CePbIn2O6 (R32)

CePbIn2O6 was derived from CePbAl2O6 (R32; itself made from PrAlO3 by substitution) by replacing Al by In.

Structure relaxed by PBE in the program VASP. Also run on that structure: the hybrid HSE06 (VASP) and r2SCAN+rVV10 (VASP). Relaxed separately: the machine-learned potential SevenNet-0.

Computing times, on virtual CPUs of a shared server
Method | k-points | One run
PBE (VASP) | 6×6×6 | 5 min on 2 CPUs
r2SCAN+rVV10 (VASP) | 6×6×6 | 7.8 min on 4 CPUs
HSE06 (VASP) | 3×3×3 | 6.7 min on 8 CPUs
SevenNet-0 | n/a | under 1 s on 1 CPU
One run is the wall time to compute the 10-atom cell from scratch, at fixed geometry with those k-points, plus any analysis of its bands, orbitals and charges, which differs between methods.

A machine-learned potential finds that this structure, once disturbed, distorts and gains at least 58 meV per atom. Spin-orbit coupling is left out of the properties listed below, though the crystal holds Pb. In PBE, the valence edge lies off the points of symmetry and was only roughly located, which at times puts the hole mass 10% or more off.

Property | Method and value
Band gap (eV) | PBE gives 0.64, HSE06 gives 1.66, r2SCAN+rVV10 gives 0.74
Formation energy (eV/atom) | PBE gives −1.863, SevenNet-0 gives −1.911
Volume per atom (Å³) | PBE gives 14.43, SevenNet-0 gives 14.39
Harmonic-mean hole mass (m_e) | PBE gives 2.22, r2SCAN+rVV10 gives 2.20

In PBE the gap is nearly direct; the conduction edge is mainly Ce f.

At 0 K, SevenNet-0 finds it unstable, with imaginary vibration at the zone centre (down to 148i cm⁻¹).

The crystal is trigonal (R32). Its primitive cell in POSCAR format:
CePbIn2O6
1.0
2.963 -1.7107 4.7452
0 3.4214 4.7452
-2.963 -1.7107 4.7452
O In Ce Pb
6 2 1 1
Direct
0.094 0.5 0.906
0.5 0.906 0.094
0.906 0.094 0.5
0.3665 0 0.6335
0.6335 0.3665 0
0 0.6335 0.3665
0.2487 0.2487 0.2487
0.7513 0.7513 0.7513
0 0 0
0.5 0.5 0.5

Ce has 3 O at 2.17 Å; In has 6 O at 2.14 to 2.24 Å; Pb has 3 O at 2.41 Å.